Relaxed structures: HfGeO4

In HfGeO4, one Hf atom in 8 was replaced by Cu or Pd. All runs used one cell of 48 atoms, in which the atoms and the lattice relaxed.

Cu substituting for Hf in HfGeO4 (I41/a), 1 in 8, spin-polarized, relaxed in r2SCAN:
48
Lattice="4.8275 -4.867 0 4.8164 4.8559 0 -0.0056 4.8614 10.5784" pbc="T T T"
Ge 2.429 -2.397 0.019
Ge 2.399 2.387 0.019
O 3.71 -3.275 0.868
O 5.946 -1.601 0.868
O 3.7 1.547 0.883
O 5.944 3.299 0.883
O 3.702 -0.86 1.77
O 5.94 0.829 1.801
O 1.125 0.85 1.77
O 3.704 4.017 1.801
Hf 4.828 -2.438 2.634
Ge 2.414 -0.005 2.63
Hf 4.822 2.423 2.648
Ge 7.236 -0.01 2.656
O 6.404 -1.311 3.515
O 3.244 1.298 3.505
O 8.068 1.29 3.515
O 6.4 3.549 3.505
O 3.994 -1.318 4.406
O 0.833 1.308 4.406
O 5.649 1.289 4.436
O 3.995 3.558 4.436
Ge 4.832 -0.036 5.282
Hf 2.408 2.432 5.289
Hf 7.236 2.414 5.289
Ge 4.812 4.882 5.282
O 3.531 0.834 6.117
O 1.309 4.018 6.146
O 6.113 4.013 6.117
O 3.508 5.695 6.146
O 8.365 3.255 7.02
O 6.095 6.448 7.02
O 6.101 1.578 7.071
O 3.543 3.268 7.071
Cu 7.23 4.851 7.519
Hf 2.408 4.857 7.918
Ge 4.816 7.285 7.945
Ge 4.822 2.423 7.97
O 3.922 1.097 8.789
O 5.722 3.749 8.789
O 0.83 3.753 8.785
O 3.987 5.961 8.785
O 3.278 3.731 9.696
O 1.539 5.982 9.696
O 8.123 3.614 9.761
O 6.337 6.089 9.761
Hf 9.581 4.828 10.566
Hf 4.88 4.874 10.566

Cu substituting for Hf in HfGeO4 (I41/a), 1 in 8, spin-polarized, relaxed in PBEsol:
48
Lattice="4.8296 -4.868 0 4.8162 4.8546 0 -0.0067 4.8613 10.5325" pbc="T T T"
Ge 2.427 -2.401 0.015
Ge 2.402 2.39 0.015
O 3.71 -3.287 0.873
O 5.948 -1.591 0.873
O 3.698 1.535 0.896
O 5.946 3.309 0.896
O 3.707 -0.87 1.748
O 1.121 0.86 1.748
O 5.94 0.838 1.778
O 3.705 4.006 1.778
Hf 4.829 -2.439 2.623
Ge 2.414 -0.005 2.614
Ge 7.237 -0.012 2.644
Hf 4.822 2.422 2.636
O 6.397 -1.315 3.51
O 3.252 1.299 3.502
O 8.077 1.292 3.51
O 6.393 3.545 3.502
O 3.986 -1.321 4.373
O 0.843 1.311 4.373
O 5.658 1.286 4.403
O 3.987 3.558 4.403
Ge 4.83 -0.04 5.264
Hf 2.413 2.43 5.265
Hf 7.232 2.414 5.265
Ge 4.815 4.884 5.264
O 3.536 0.848 6.106
O 1.315 4.009 6.13
O 6.108 3.996 6.106
O 3.501 5.703 6.13
O 6.107 1.571 7.029
O 3.537 3.274 7.029
O 8.378 3.264 6.972
O 6.083 6.435 6.972
Cu 7.23 4.849 7.506
Ge 4.822 2.422 7.94
Hf 2.408 4.856 7.881
Ge 4.816 7.283 7.928
O 3.914 1.095 8.769
O 5.731 3.749 8.769
O 0.843 3.761 8.761
O 3.972 5.951 8.761
O 3.287 3.73 9.64
O 1.529 5.982 9.64
O 8.152 3.597 9.695
O 6.309 6.101 9.695
Hf 9.584 4.824 10.52
Hf 4.877 4.874 10.52

Pd substituting for Hf in HfGeO4 (I41/a), 1 in 8, relaxed in r2SCAN:
48
Lattice="4.8282 -4.8849 0 4.8025 4.8594 0 -0.0129 4.8721 10.5823" pbc="T T T"
Ge 2.408 -2.399 0.023
Ge 2.399 2.391 0.023
O 3.679 -3.3 0.872
O 5.955 -1.593 0.872
O 3.654 1.513 0.927
O 5.955 3.338 0.927
O 3.707 -0.873 1.802
O 5.923 0.835 1.812
O 1.099 0.865 1.802
O 3.686 4.016 1.812
Hf 4.817 -2.446 2.635
Ge 2.403 -0.004 2.626
Ge 7.219 -0.017 2.642
Hf 4.804 2.426 2.644
O 6.386 -1.302 3.533
O 3.229 1.295 3.531
O 8.051 1.269 3.533
O 6.38 3.556 3.531
O 3.98 -1.345 4.439
O 0.827 1.337 4.439
O 5.618 1.288 4.45
O 3.991 3.563 4.45
Ge 4.834 -0.062 5.274
Hf 7.209 2.383 5.293
Hf 2.4 2.469 5.293
Ge 4.775 4.913 5.274
O 3.517 0.825 6.118
O 6.092 4.027 6.118
O 1.302 4.028 6.153
O 3.479 5.709 6.153
O 6.077 1.586 7.074
O 8.363 3.231 7.075
O 3.532 3.266 7.074
O 6.049 6.48 7.075
Pd 7.206 4.855 7.517
Hf 2.39 4.868 7.93
Ge 4.804 2.426 8.011
Ge 4.792 7.298 8.122
O 3.866 1.06 8.767
O 0.856 3.801 8.808
O 5.743 3.792 8.767
O 3.924 5.935 8.808
O 6.312 1.147 9.704
O 3.297 3.705 9.704
O 8.214 3.53 9.781
O 6.197 6.181 9.781
Hf 9.559 4.827 10.579
Hf 4.852 4.884 10.579

Pd substituting for Hf in HfGeO4 (I41/a), 1 in 8, relaxed in PBEsol:
48
Lattice="4.8117 -4.8824 0 4.8036 4.8744 0 -0.004 4.8784 10.5253" pbc="T T T"
Ge 2.4 -2.399 0.016
Ge 2.399 2.399 0.016
O 5.948 -1.568 0.874
O 3.639 1.504 0.941
O 8.466 1.56 0.874
O 5.963 3.371 0.941
O 3.706 -0.877 1.773
O 1.093 0.877 1.773
O 5.917 0.859 1.778
O 3.686 4.016 1.778
Hf 4.805 -2.441 2.623
Ge 2.399 0 2.609
Ge 7.207 -0.004 2.63
Hf 4.801 2.438 2.634
O 6.362 -1.294 3.521
O 3.237 1.301 3.524
O 8.052 1.287 3.521
O 6.366 3.574 3.524
O 3.96 -1.343 4.4
O 0.839 1.343 4.4
O 5.623 1.302 4.411
O 3.98 3.573 4.411
Ge 4.826 -0.055 5.241
Ge 4.777 4.93 5.241
Hf 7.201 2.405 5.274
Hf 2.402 2.471 5.274
O 3.513 0.84 6.099
O 1.316 4.029 6.123
O 6.09 4.035 6.099
O 3.475 5.728 6.123
O 6.065 1.593 7.027
O 3.538 3.282 7.027
O 8.364 3.255 7.037
O 6.042 6.495 7.037
Pd 7.203 4.875 7.481
Hf 2.395 4.879 7.869
Ge 4.801 2.438 7.996
Ge 4.797 7.316 8.147
O 3.822 1.056 8.739
O 5.781 3.819 8.739
O 0.88 3.844 8.772
O 3.911 5.914 8.772
O 6.273 1.183 9.628
O 3.33 3.692 9.628
O 8.273 3.492 9.696
O 6.133 6.257 9.696
Hf 4.842 4.898 10.523
Hf 9.564 4.851 10.523
